Relaxed structures: Nb5Mn4Ru

Films of Nb5Mn4Ru with (110) faces were cut to different thicknesses. Each has the bulk's composition, and bare surfaces. The in-plane lattice was held at the bulk's, and all atoms relaxed.

The (110) surface of Nb5Mn4Ru (P4/mmm), 4.3 Å film, spin-polarized, relaxed in PBEsol:
20
Lattice="15.2928 0 0 0 4.3085 0 0 0 15.1523" pbc="T T F"
Nb 0 2.154 6.439
Nb 3.118 2.154 6.468
Nb 6.068 2.154 6.47
Nb 9.225 2.154 6.47
Nb 12.175 2.154 6.468
Ru 7.646 0 6.642
Mn 1.502 0 6.809
Mn 4.565 0 6.755
Mn 10.728 0 6.755
Mn 13.791 0 6.809
Mn 1.502 2.154 8.343
Mn 13.791 2.154 8.343
Mn 4.565 2.154 8.397
Mn 10.728 2.154 8.397
Ru 7.646 2.154 8.51
Nb 0 0 8.714
Nb 3.118 0 8.684
Nb 6.068 0 8.682
Nb 9.225 0 8.682
Nb 12.175 0 8.684

The (110) surface of Nb5Mn4Ru (P4/mmm), 4.3 Å film, spin-polarized, relaxed in r2SCAN (doubtful):
20
Lattice="15.4042 0 0 0 4.3421 0 0 0 15.1523" pbc="T T F"
Nb 0 2.171 6.34
Nb 3.126 2.171 6.344
Nb 6.205 2.171 6.333
Nb 9.199 2.171 6.333
Nb 12.278 2.171 6.344
Mn 1.553 0 6.729
Mn 4.649 0 6.713
Ru 7.702 0 6.667
Mn 10.756 0 6.713
Mn 13.851 0 6.729
Mn 1.553 2.171 8.423
Mn 4.649 2.171 8.439
Mn 10.756 2.171 8.439
Mn 13.851 2.171 8.423
Ru 7.702 2.171 8.485
Nb 0 0 8.812
Nb 3.126 0 8.808
Nb 6.205 0 8.82
Nb 9.199 0 8.82
Nb 12.278 0 8.808

The (110) surface of Nb5Mn4Ru (P4/mmm), 6.5 Å film, spin-polarized, relaxed in PBEsol:
30
Lattice="15.2928 0 0 0 4.3085 0 0 0 17.3046" pbc="T T F"
Nb 6.034 2.154 6.416
Nb 9.259 2.154 6.416
Nb 0 2.154 6.46
Nb 3.058 2.154 6.472
Nb 12.235 2.154 6.472
Mn 1.491 0 6.65
Ru 7.646 0 6.615
Mn 13.802 0 6.65
Mn 4.537 0 6.679
Mn 10.756 0 6.679
Nb 0 0 8.652
Nb 3.051 0 8.652
Nb 6.046 0 8.652
Nb 9.247 0 8.652
Nb 12.242 0 8.652
Mn 1.527 2.154 8.652
Mn 4.582 2.154 8.652
Ru 7.646 2.154 8.652
Mn 10.711 2.154 8.652
Mn 13.766 2.154 8.652
Mn 4.537 0 10.626
Mn 10.756 0 10.626
Mn 1.491 0 10.655
Ru 7.646 0 10.69
Mn 13.802 0 10.655
Nb 0 2.154 10.844
Nb 3.058 2.154 10.832
Nb 12.235 2.154 10.832
Nb 6.034 2.154 10.888
Nb 9.259 2.154 10.888

The (110) surface of Nb5Mn4Ru (P4/mmm), 6.5 Å film, spin-polarized, relaxed in r2SCAN (doubtful):
30
Lattice="15.4042 0 0 0 4.3421 0 0 0 17.3046" pbc="T T F"
Nb 0 2.171 6.281
Nb 3.105 2.171 6.287
Nb 6.188 2.171 6.307
Nb 9.216 2.171 6.307
Nb 12.3 2.171 6.287
Mn 1.54 0 6.566
Mn 4.6 0 6.554
Ru 7.702 0 6.587
Mn 10.804 0 6.554
Mn 13.864 0 6.566
Nb 0 0 8.652
Nb 3.087 0 8.652
Nb 6.148 0 8.652
Nb 9.256 0 8.652
Nb 12.317 0 8.652
Mn 1.54 2.171 8.652
Mn 4.625 2.171 8.652
Ru 7.702 2.171 8.652
Mn 10.78 2.171 8.652
Mn 13.864 2.171 8.652
Mn 1.54 0 10.739
Ru 7.702 0 10.717
Mn 13.864 0 10.739
Mn 4.6 0 10.751
Mn 10.804 0 10.751
Nb 0 2.171 11.024
Nb 3.105 2.171 11.018
Nb 6.188 2.171 10.998
Nb 9.216 2.171 10.998
Nb 12.3 2.171 11.018

The (110) surface of Nb5Mn4Ru (P4/mmm), 8.6 Å film, relaxed in PBEsol:
40
Lattice="15.2928 0 0 0 4.3085 0 0 0 19.4569" pbc="T T F"
Nb 6.025 2.154 6.404
Nb 9.268 2.154 6.404
Nb 0 2.154 6.526
Nb 3.035 2.154 6.503
Nb 12.258 2.154 6.503
Ru 7.646 0 6.615
Mn 1.517 0 6.721
Mn 4.566 0 6.709
Mn 10.727 0 6.709
Mn 13.776 0 6.721
Nb 3.024 0 8.647
Nb 6.025 0 8.613
Nb 9.268 0 8.613
Nb 12.269 0 8.647
Mn 1.523 2.154 8.642
Mn 4.57 2.154 8.625
Ru 7.646 2.154 8.629
Mn 10.723 2.154 8.625
Mn 13.77 2.154 8.642
Nb 0 0 8.65
Mn 1.523 0 10.815
Mn 4.57 0 10.832
Ru 7.646 0 10.827
Mn 10.723 0 10.832
Mn 13.77 0 10.815
Nb 0 2.154 10.807
Nb 3.024 2.154 10.81
Nb 6.025 2.154 10.844
Nb 9.268 2.154 10.844
Nb 12.269 2.154 10.81
Mn 1.517 2.154 12.736
Mn 4.566 2.154 12.748
Mn 10.727 2.154 12.748
Mn 13.776 2.154 12.736
Ru 7.646 2.154 12.842
Nb 0 0 12.931
Nb 3.035 0 12.954
Nb 12.258 0 12.954
Nb 6.025 0 13.053
Nb 9.268 0 13.053

The (110) surface of Nb5Mn4Ru (P4/mmm), 8.6 Å film, relaxed in r2SCAN (doubtful: the cells may be in different spin or electronic states, so their differences needn't come from the stated change):
40
Lattice="15.4042 0 0 0 4.3421 0 0 0 19.4569" pbc="T T F"
Nb 6.071 2.171 6.374
Nb 9.333 2.171 6.374
Nb 0 2.171 6.499
Nb 3.064 2.171 6.475
Nb 12.341 2.171 6.475
Ru 7.702 0 6.599
Mn 1.529 0 6.695
Mn 4.601 0 6.69
Mn 10.803 0 6.69
Mn 13.875 0 6.695
Nb 0 0 8.639
Nb 3.046 0 8.637
Nb 6.07 0 8.603
Nb 9.334 0 8.603
Nb 12.358 0 8.637
Mn 1.535 2.171 8.632
Mn 4.608 2.171 8.618
Ru 7.702 2.171 8.624
Mn 10.796 2.171 8.618
Mn 13.869 2.171 8.632
Mn 1.535 0 10.825
Mn 4.608 0 10.839
Ru 7.702 0 10.833
Mn 10.796 0 10.839
Mn 13.869 0 10.825
Nb 0 2.171 10.818
Nb 3.046 2.171 10.82
Nb 12.358 2.171 10.82
Nb 6.07 2.171 10.854
Nb 9.334 2.171 10.854
Mn 1.529 2.171 12.762
Mn 4.601 2.171 12.767
Mn 10.803 2.171 12.767
Mn 13.875 2.171 12.762
Ru 7.702 2.171 12.858
Nb 0 0 12.958
Nb 3.064 0 12.982
Nb 12.341 0 12.982
Nb 6.071 0 13.083
Nb 9.333 0 13.083
